FeRuPt4Ni4 (P4mm)

FeRuPt4Ni4 was modelled from FeCoPt4Ni4 (P4mm; itself made from NiPt by substitution) by replacing Co by Ru.

Method
r2SCAN: meta-GGA DFT (our DFT code), gave the structure
HSE06: hybrid DFT (our DFT code), relaxed for itself
PBEsol: plane-wave DFT (our DFT code), relaxed for itself

Computing times, on virtual CPUs of a shared AMD EPYC server
Method | k-points | One run
r2SCAN (our DFT code) | 12×12×2 | 3.9 min on 2 CPUs
r2SCAN (VASP) | 12×12×2 | not given
PBEsol (our DFT code) | 12×12×2 | 2.1 min on 2 CPUs
rMS-RPBEl (VASP) | 12×12×2 | not given
r2SCAN+rVV10 (our DFT code) | 12×12×2 | 3.9 min on 1 CPU
HSE06 (our DFT code) | 11×11×2 | 3.7 min on 12 CPUs
HSE12s (our DFT code) | 11×11×2 | 1.9 min on 16 CPUs
PBEsol+DMFT (w2dynamics) | 14×14×2 | not given
One run is the wall time to compute the 10-atom cell from scratch, at fixed geometry with those k-points, plus any analysis of its bands, orbitals and charges, which differs between methods. DMFT's k-points and times are for primitive cells, which can have fewer atoms, and one run covers its bands and all the iterations of its loop.

r2SCAN tends to overstate a metal's moments. HSE06 tends to make a metal's bands too wide and its moments too large, so a GGA is often nearer to measurement. The density of states is a broadened average over interpolated bands, and can be 20% or more from the value at the Fermi level itself. Bulk FeRuPt4Ni4 was computed with parallel spins. At its relaxed geometry under PBEsol, the lower of two antiparallel starts ends within 15 meV per magnetic atom, so the true order is left open. That test may not hold for r2SCAN, which finds much larger moments.

Structure
The crystal is tetragonal (P4mm). Its primitive cell in fractional coordinates:
a, b, c = 2.706, 2.706, 17.797 Å; α, β, γ = 90°, 90°, 90°
Fe 0 0 0.3961
Ru 0.5 0.5 0.695
Ni 0.5 0.5 0.1069
Ni 0.5 0.5 0.3099
Ni 0.5 0.5 0.4821
Ni 0.5 0.5 0.9062
Pt 0 0 0.0072
Pt 0 0 0.2065
Pt 0 0 0.587
Pt 0 0 0.8031

Properties
Property | Method and value
Formation energy (eV/atom) | r2SCAN gives −0.078, HSE06 gives −0.228, PBEsol gives −0.038
Spin moment per atom (μB) | r2SCAN gives 0.81, HSE06 gives 0.87, PBEsol gives 0.61
Volume per atom (Å³) | r2SCAN gives 13.03, HSE06 gives 13.28, PBEsol gives 12.75
Density of states at E_F (states/eV per atom) | r2SCAN gives 0.95, HSE06 gives 0.41, PBEsol gives 1.38

It has no band gap in r2SCAN, and the states at the Fermi level are mainly Ni d and Pt d. It has none in HSE06 or HSE12s either. The hybrid HSE12s in our DFT code disagrees on the spin moment per atom, giving 1.21 μB. Dynamical mean-field theory (PBEsol+DMFT in w2dynamics; U = 6.6 eV and J = 0.82 eV on Fe d; U = 8.5 eV and J = 0.93 eV on Ni d; U = 4.7 eV and J = 0.62 eV on Ru d) describes the paramagnet at 600 K. Such results depend on U and J. The paramagnet is a metal whose carriers scatter off the localised d electrons of Fe, so no mass enhancement is given. It has unscreened d moments of up to 2.5 μB.

Stability
At 0 K, the machine-learned potential PET-OMat-S finds no imaginary vibration at the zone centre.